Relaxed structures: GeS2

The crystal structure of GeS2 was changed from I-42d to P42/nmc or octahedral (1T). The composition was held, and the atoms and the lattice relaxed within each structure's symmetry.

GeS2 (P-3m1), relaxed in r2SCAN+rVV10 (VASP):
{"group": "P-3m1", "cell": {"a": 3.408, "c": 5.882}, "sites": [["Ge", "1a", 0, 0, 0], ["S", "2d", "1/3", "2/3", 0.2348]]}
